Relaxed structures: CoSi2

Films of CoSi2 with (111) faces were cut to different thicknesses. Each has the bulk's composition, and bare surfaces. The in-plane lattice was held at the bulk's, and all atoms relaxed.

The (111) surface of CoSi2 (Fm-3m), 6.2 Å film, relaxed in PBE:
6
Lattice="3.79 0 0 -1.895 3.2823 0 0 0 17.6418" pbc="T T F"
Si 0 0 6.608
Co 1.895 1.094 7.269
Si 0 2.188 8.056
Si 1.895 1.094 9.586
Co 0 2.188 10.373
Si 0 0 11.034
